AgLiH4N2 (Fdd2)

AgLiH4N2 was built from NaLiH4N2 (Fdd2; itself made from NaH2N by substitution) by replacing Na by Ag.

How was it computed?
The geometry is from PBEsol (VASP, 520 eV cutoff) under symmetry constraints. Single-point runs followed with r2SCAN (GPAW) and revPBE (ABINIT). Values from the machine-learned potential PET-MAD-S 1.6 follow a separate relaxation.

Computing times, on virtual CPUs of a shared server
Method | k-points | One run
PBEsol (VASP) | 5×5×5 | not given
revPBE (ABINIT) | 5×5×5 | 8 min on 4 CPUs
r2SCAN (GPAW) | 5×5×5 | not given
PET-MAD-S 1.6 | n/a | under 1 s on 1 CPU
One run is the wall time to compute the 16-atom cell from scratch, at fixed geometry with those k-points, plus any analysis of its bands, orbitals and charges, which differs between methods.

An atom moved by 1.3 Å as the cell relaxed, so its bonds may not be those that it was built with. The cell's proportions changed by 24% as it relaxed. In revPBE, the valence edge lies off the points of symmetry and was only roughly located, which at times puts the hole mass 10% or more off.

Where are the atoms?
The crystal is orthorhombic, Fdd2 (No. 43), with a = 7.830 Å, b = 8.589 Å, c = 11.789 Å. Its sites are H 16b (0.057, 0.224, 0.6459), 16b (0.320, 0.029, 0.0334); Li 8a (0, 0, 0.9833); N 16b (0.005, 0.239, 0.2183); Ag 8a (0, 0, 0.2215).

What is known of its stability?
At 0 K, PBEsol finds it unstable, with imaginary vibration at the zone centre (down to 38i cm⁻¹).

What does the calculation predict?
Property | Method and value
Band gap (eV) | PBEsol gives 2.71, r2SCAN gives 3.00, revPBE gives 2.88
Formation energy (eV/atom) | PBEsol gives −0.268, PET-MAD-S 1.6 gives −0.218
Volume per atom (Å³) | PBEsol gives 12.39, PET-MAD-S 1.6 gives 13.45
Harmonic-mean electron mass (m_e) | PBEsol gives 0.748, revPBE gives 0.760
Harmonic-mean hole mass (m_e) | revPBE gives 1.63

In PBEsol the gap is indirect; the valence edge is mainly N p and Ag d; the conduction edge is mainly Ag d and N s.